Relaxed structures: PdCoO2

In PdCoO2, one Pd atom in 7 was replaced by Nb or Ru. All runs used one cell of 28 atoms, in which the atoms and the lattice relaxed.

Nb substituting for Pd in PdCoO2 (R-3m), 1 in 7, relaxed in r2SCAN:
{"group": "R-3", "cell": {"a": 7.477, "c": 17.967}, "sites": [["Co", "3b", 0, 0, 0.5], ["Co", "18f", 0.0477, 0.8079, 0.1679], ["Nb", "3a", 0, 0, 0], ["O", "6c", 0, 0, 0.1098], ["O", "18f", 0.048, 0.8086, 0.5536], ["O", "18f", 0.0481, 0.8082, 0.7794], ["Pd", "18f", 0.0499, 0.8031, 0.6666]]}

Nb substituting for Pd in PdCoO2 (R-3m), 1 in 7, relaxed in PBEsol:
{"group": "R-3", "cell": {"a": 7.443, "c": 17.851}, "sites": [["Co", "3a", 0, 0, 0], ["Co", "18f", 0.0477, 0.2393, 0.6681], ["Nb", "3b", 0, 0, 0.5], ["O", "6c", 0, 0, 0.3903], ["O", "18f", 0.048, 0.2394, 0.0537], ["O", "18f", 0.0482, 0.24, 0.2792], ["Pd", "18f", 0.0496, 0.2461, 0.1665]]}

Nb substituting for Pd in PdCoO2 (R-3m), 1 in 7, relaxed in r2SCAN+rVV10:
{"group": "R-3", "cell": {"a": 7.447, "c": 17.937}, "sites": [["Co", "3b", 0, 0, 0.5], ["Co", "18f", 0.0477, 0.808, 0.1679], ["Nb", "3a", 0, 0, 0], ["O", "6c", 0, 0, 0.1098], ["O", "18f", 0.048, 0.8087, 0.5537], ["O", "18f", 0.048, 0.8082, 0.7792], ["Pd", "18f", 0.0496, 0.8034, 0.6666]]}

Ru substituting for Pd in PdCoO2 (R-3m), 1 in 7, spin-polarized, relaxed in r2SCAN:
{"group": "R-3", "cell": {"a": 7.474, "c": 17.783}, "sites": [["Co", "3b", 0, 0, 0.5], ["Co", "18f", 0.0476, 0.8091, 0.1669], ["O", "6c", 0, 0, 0.1109], ["O", "18f", 0.0477, 0.8092, 0.554], ["O", "18f", 0.0477, 0.8094, 0.7794], ["Pd", "18f", 0.049, 0.808, 0.6667], ["Ru", "3a", 0, 0, 0]]}

Ru substituting for Pd in PdCoO2 (R-3m), 1 in 7, spin-polarized, relaxed in PBEsol (doubtful):
{"group": "R-3", "cell": {"a": 7.425, "c": 17.67}, "sites": [["Co", "3b", 0, 0, 0.5], ["Co", "18f", 0.0474, 0.8102, 0.1669], ["O", "6c", 0, 0, 0.1103], ["O", "18f", 0.048, 0.809, 0.7791], ["O", "18f", 0.0485, 0.8096, 0.5541], ["Pd", "18f", 0.0498, 0.8069, 0.6666], ["Ru", "3a", 0, 0, 0]]}

Ru substituting for Pd in PdCoO2 (R-3m), 1 in 7, spin-polarized, relaxed in r2SCAN+rVV10:
{"group": "R-3", "cell": {"a": 7.442, "c": 17.755}, "sites": [["Co", "3b", 0, 0, 0.5], ["Co", "18f", 0.0476, 0.8092, 0.1669], ["O", "6c", 0, 0, 0.1108], ["O", "18f", 0.0477, 0.8094, 0.7792], ["O", "18f", 0.0477, 0.8093, 0.5541], ["Pd", "18f", 0.0489, 0.8082, 0.6667], ["Ru", "3a", 0, 0, 0]]}
